Trigonal LaZnPTe from first principles

LaZnPTe was modelled from YZnPS (R-3m) by replacing S by Te, then replacing Y by La.

r2SCAN+D3(BJ): meta-GGA DFT (VASP), gave the structure
HSE06+D3(BJ): hybrid DFT (VASP), at the r2SCAN+D3(BJ) geometry
rev-vdW-DF2: plane-wave DFT (VASP), relaxed for itself

Computing times, on virtual CPUs of a shared Intel Xeon server
Method | k-points | One run
r2SCAN+D3(BJ) (VASP) | 11×11×11 | 7.6 min on 16 CPUs
rev-vdW-DF2 (VASP) | 11×11×11 | 4.2 min on 8 CPUs
SCAN+rVV10 (VASP) | 11×11×11 | 13 min on 8 CPUs
HSE06+D3(BJ) (VASP) | 4×4×4 | 17 min on 16 CPUs
One run is the wall time to compute the 8-atom cell from scratch, at fixed geometry with those k-points, plus any analysis of its bands, orbitals and charges, which differs between methods. Semilocal runs correct the energies, forces and stresses of HSE06+D3(BJ) (VASP) for a coarse k-mesh, and a single run's time leaves them out.

Spin-orbit coupling is left out of the properties listed below, though the crystal holds Te. The formation energy's elemental references include orthorhombic P. The HSE06+D3(BJ) k-mesh is coarse, which can put its gap about 0.05 eV off. The density of states is a broadened average over interpolated bands, and can be 20% or more from the value at the Fermi level itself.

Property | r2SCAN+D3(BJ) | HSE06+D3(BJ) | rev-vdW-DF2
Band gap (eV) | 0.11 | 0.53 | 0.00
Formation energy (eV/atom) | −1.041 | n/a | −0.885
Volume per atom (Å³) | 27.56 | n/a | 27.52
Density of states at E_F (states/eV per atom) | n/a | n/a | 0.17

Trigonal, R-3m (No. 166, hexagonal axes), with a = 4.256 Å, c = 42.164 Å
P 6c (0, 0, 0.3700)
Te 6c (0, 0, 0.2066)
Zn 6c (0, 0, 0.3117)
La 6c (0, 0, 0.0834)